Relaxed structures: Sc4Ir2Au

In Sc4Ir2Au, one Au atom in 4 was replaced by Zn or Cd. All runs used one cell of 28 atoms, in which the atoms and the lattice relaxed.

Sc4Ir2Au (R-3m), relaxed in PBEsol:
{"group": "R-3m", "cell": {"a": 4.553, "c": 21.99}, "sites": [["Au", "3a", 0, 0, 0], ["Ir", "6c", 0, 0, 0.252], ["Sc", "6c", 0, 0, 0.13], ["Sc", "6c", 0, 0, 0.3816]]}

Sc4Ir2Au (R-3m), relaxed in r2SCAN+SOC:
{"group": "R-3m", "cell": {"a": 4.586, "c": 22.123}, "sites": [["Au", "3a", 0, 0, 0], ["Ir", "6c", 0, 0, 0.2518], ["Sc", "6c", 0, 0, 0.1299], ["Sc", "6c", 0, 0, 0.3815]]}

Sc4Ir2Au (R-3m), relaxed in HSE06:
{"group": "R-3m", "cell": {"a": 4.592, "c": 22.087}, "sites": [["Au", "3a", 0, 0, 0], ["Ir", "6c", 0, 0, 0.2522], ["Sc", "6c", 0, 0, 0.1303], ["Sc", "6c", 0, 0, 0.3822]]}

Sc4Ir2Au (R-3m), relaxed in HSE12s:
{"group": "R-3m", "cell": {"a": 4.594, "c": 22.07}, "sites": [["Au", "3a", 0, 0, 0], ["Ir", "6c", 0, 0, 0.2522], ["Sc", "6c", 0, 0, 0.1303], ["Sc", "6c", 0, 0, 0.3823]]}

Zn substituting for Au in Sc4Ir2Au (R-3m), 1 in 4, relaxed in r2SCAN:
{"group": "R-3m", "cell": {"a": 9.178, "c": 22.087}, "sites": [["Au", "9e", 0, 0.5, 0], ["Ir", "6c", 0, 0, 0.2515], ["Ir", "18h", 0.0022, 0.5011, 0.7479], ["Sc", "6c", 0, 0, 0.1291], ["Sc", "6c", 0, 0, 0.3817], ["Sc", "18h", 0.0004, 0.5002, 0.6188], ["Sc", "18h", 0.0018, 0.5009, 0.8699], ["Zn", "3a", 0, 0, 0]]}

Zn substituting for Au in Sc4Ir2Au (R-3m), 1 in 4, relaxed in PBEsol:
{"group": "R-3m", "cell": {"a": 9.106, "c": 21.921}, "sites": [["Au", "9e", 0, 0.5, 0], ["Ir", "6c", 0, 0, 0.2519], ["Ir", "18h", 0.0021, 0.501, 0.7475], ["Sc", "6c", 0, 0, 0.1291], ["Sc", "6c", 0, 0, 0.3819], ["Sc", "18h", 0.0006, 0.5003, 0.6186], ["Sc", "18h", 0.0017, 0.5008, 0.8698], ["Zn", "3a", 0, 0, 0]]}

Zn substituting for Au in Sc4Ir2Au (R-3m), 1 in 4, relaxed in r2SCAN+SOC:
{"group": "R-3m", "cell": {"a": 9.173, "c": 22.063}, "sites": [["Au", "9e", 0, 0.5, 0], ["Ir", "6c", 0, 0, 0.2517], ["Ir", "18h", 0.0022, 0.5011, 0.7477], ["Sc", "6c", 0, 0, 0.1292], ["Sc", "6c", 0, 0, 0.3817], ["Sc", "18h", 0.0003, 0.5001, 0.6188], ["Sc", "18h", 0.0016, 0.5008, 0.8699], ["Zn", "3a", 0, 0, 0]]}

Zn substituting for Au in Sc4Ir2Au (R-3m), 1 in 4, relaxed in HSE06:
{"group": "R-3m", "cell": {"a": 9.205, "c": 21.96}, "sites": [["Au", "9e", 0, 0.5, 0], ["Ir", "6c", 0, 0, 0.2522], ["Ir", "18h", 0.002, 0.501, 0.7472], ["Sc", "6c", 0, 0, 0.1298], ["Sc", "6c", 0, 0, 0.3822], ["Sc", "18h", 0.0003, 0.5001, 0.3821], ["Sc", "18h", 0.002, 0.501, 0.8694], ["Zn", "3a", 0, 0, 0]]}

Zn substituting for Au in Sc4Ir2Au (R-3m), 1 in 4, relaxed in HSE12s:
{"group": "R-3m", "cell": {"a": 9.211, "c": 21.941}, "sites": [["Au", "9e", 0, 0.5, 0], ["Ir", "6c", 0, 0, 0.2522], ["Ir", "18h", 0.002, 0.501, 0.7472], ["Sc", "6c", 0, 0, 0.13], ["Sc", "6c", 0, 0, 0.3822], ["Sc", "18h", 0.0004, 0.5002, 0.3823], ["Sc", "18h", 0.002, 0.501, 0.8694], ["Zn", "3a", 0, 0, 0]]}

Cd substituting for Au in Sc4Ir2Au (R-3m), 1 in 4, relaxed in r2SCAN:
{"group": "R-3m", "cell": {"a": 9.21, "c": 22.147}, "sites": [["Au", "9e", 0, 0.5, 0], ["Cd", "3a", 0, 0, 0], ["Ir", "6c", 0, 0, 0.2515], ["Ir", "18h", 0.0013, 0.5006, 0.7481], ["Sc", "6c", 0, 0, 0.1313], ["Sc", "6c", 0, 0, 0.3812], ["Sc", "18h", 0.0013, 0.5006, 0.1302], ["Sc", "18h", 0.0041, 0.5021, 0.3825]]}

Cd substituting for Au in Sc4Ir2Au (R-3m), 1 in 4, relaxed in PBEsol:
{"group": "R-3m", "cell": {"a": 9.137, "c": 21.978}, "sites": [["Au", "9e", 0, 0.5, 0], ["Cd", "3a", 0, 0, 0], ["Ir", "6c", 0, 0, 0.252], ["Ir", "18h", 0.0011, 0.5006, 0.7476], ["Sc", "6c", 0, 0, 0.1312], ["Sc", "6c", 0, 0, 0.3814], ["Sc", "18h", 0.0013, 0.5006, 0.1302], ["Sc", "18h", 0.0038, 0.5019, 0.3826]]}

Cd substituting for Au in Sc4Ir2Au (R-3m), 1 in 4, relaxed in r2SCAN+SOC:
{"group": "R-3m", "cell": {"a": 9.206, "c": 22.12}, "sites": [["Au", "9e", 0, 0.5, 0], ["Cd", "3a", 0, 0, 0], ["Ir", "6c", 0, 0, 0.2517], ["Ir", "18h", 0.0012, 0.5006, 0.7479], ["Sc", "6c", 0, 0, 0.1313], ["Sc", "6c", 0, 0, 0.3812], ["Sc", "18h", 0.0014, 0.5007, 0.1301], ["Sc", "18h", 0.0042, 0.5021, 0.3825]]}

Cd substituting for Au in Sc4Ir2Au (R-3m), 1 in 4, relaxed in HSE06:
{"group": "R-3m", "cell": {"a": 9.235, "c": 22.013}, "sites": [["Au", "9e", 0, 0.5, 0], ["Cd", "3a", 0, 0, 0], ["Ir", "6c", 0, 0, 0.2524], ["Ir", "18h", 0.001, 0.5005, 0.7474], ["Sc", "6c", 0, 0, 0.132], ["Sc", "6c", 0, 0, 0.3816], ["Sc", "18h", 0.0012, 0.5006, 0.1305], ["Sc", "18h", 0.0042, 0.5021, 0.3834]]}

Cd substituting for Au in Sc4Ir2Au (R-3m), 1 in 4, relaxed in HSE12s:
{"group": "R-3m", "cell": {"a": 9.24, "c": 21.997}, "sites": [["Au", "9e", 0, 0.5, 0], ["Cd", "3a", 0, 0, 0], ["Ir", "6c", 0, 0, 0.2524], ["Ir", "18h", 0.001, 0.5005, 0.7474], ["Sc", "6c", 0, 0, 0.1321], ["Sc", "6c", 0, 0, 0.3817], ["Sc", "18h", 0.0014, 0.5007, 0.1306], ["Sc", "18h", 0.0042, 0.5021, 0.3836]]}
